Relaxed structures: Fe3PtNi8

One point defect at a time was put into Fe3PtNi8: Fe-on-Ni antisite (site 4 of 5); Fe-on-Ni antisite (site 5 of 5); Pt-on-Ni antisite (site 5 of 5). The perfect cell has 24 atoms. Its lattice was held, and the atoms relaxed.

Fe3PtNi8 (P2/m), spin-polarized, relaxed in PBEsol:
{"group": "P2/m", "cell": {"a": 5.019, "b": 3.526, "c": 7.924, "beta": 108.45}, "sites": [["Fe", "1d", 0.5, 0, 0], ["Fe", "2m", 0.1517, 0, 0.3246], ["Ni", "1a", 0, 0, 0], ["Ni", "1f", 0, 0.5, 0.5], ["Ni", "2m", 0.33, 0, 0.674], ["Ni", "2n", 0.1676, 0.5, 0.8361], ["Ni", "2n", 0.3306, 0.5, 0.1604], ["Pt", "1h", 0.5, 0.5, 0.5]]}

A neutral Fe-on-Ni antisite (site 4 of 5) in Fe3PtNi8 (P2/m), 24-atom cell, spin-polarized, relaxed in PBEsol:
24
Lattice="5.0192 -3.5257 -0.0006 5.0192 3.5257 -0.0006 -2.5104 0 7.5169" pbc="T T T"
Fe 2.511 0 0.005
Ni 3.768 -1.765 1.198
Ni 6.269 -1.758 1.225
Ni 3.768 1.765 1.198
Ni 6.269 1.758 1.225
Fe 0.055 0 2.437
Fe 5.065 0 2.443
Ni 2.475 0 2.452
Fe 7.487 0 2.454
Pt 3.766 -1.764 3.763
Ni 6.267 -1.765 3.764
Pt 3.766 1.764 3.763
Ni 6.267 1.765 3.764
Ni 0.029 0 5.074
Fe 2.455 0 5.071
Ni 5.063 0 5.07
Fe 7.474 0 5.074
Ni 1.257 -1.757 6.284
Ni 3.766 -1.763 6.31
Ni 1.257 1.757 6.284
Ni 3.766 1.763 6.31
Ni 2.515 0 7.511
Fe 5.023 0 7.514
Ni 7.527 0 7.513

A neutral Fe-on-Ni antisite (site 5 of 5) in Fe3PtNi8 (P2/m), 24-atom cell, spin-polarized, relaxed in PBEsol:
{"group": "C2/m", "cell": {"a": 10.038, "b": 7.051, "c": 7.925, "beta": 108.47}, "sites": [["Fe", "2c", 0, 0, 0.5], ["Fe", "4g", 0, 0.249, 0], ["Fe", "8j", 0.1633, 0.25, 0.6752], ["Ni", "2d", 0, 0.5, 0.5], ["Ni", "4e", 0.25, 0.25, 0], ["Ni", "4i", 0.0837, 0.5, 0.8361], ["Ni", "4i", 0.0848, 0, 0.8366], ["Ni", "4i", 0.1652, 0.5, 0.1596], ["Ni", "4i", 0.1654, 0, 0.161], ["Ni", "8j", 0.0782, 0.2513, 0.3261], ["Pt", "4i", 0.2496, 0.5, 0.4988]]}

A neutral Pt-on-Ni antisite (site 5 of 5) in Fe3PtNi8 (P2/m), 24-atom cell, spin-polarized, relaxed in PBEsol:
{"group": "C2/m", "cell": {"a": 10.038, "b": 7.051, "c": 7.925, "beta": 108.47}, "sites": [["Fe", "4g", 0, 0.2504, 0], ["Fe", "8j", 0.1674, 0.2535, 0.6802], ["Ni", "2d", 0, 0.5, 0.5], ["Ni", "4e", 0.25, 0.25, 0], ["Ni", "4i", 0.0844, 0.5, 0.8367], ["Ni", "4i", 0.0853, 0, 0.8412], ["Ni", "4i", 0.1648, 0.5, 0.1592], ["Ni", "4i", 0.165, 0, 0.1598], ["Ni", "8j", 0.0788, 0.252, 0.3221], ["Pt", "2c", 0, 0, 0.5], ["Pt", "4i", 0.2441, 0.5, 0.4998]]}
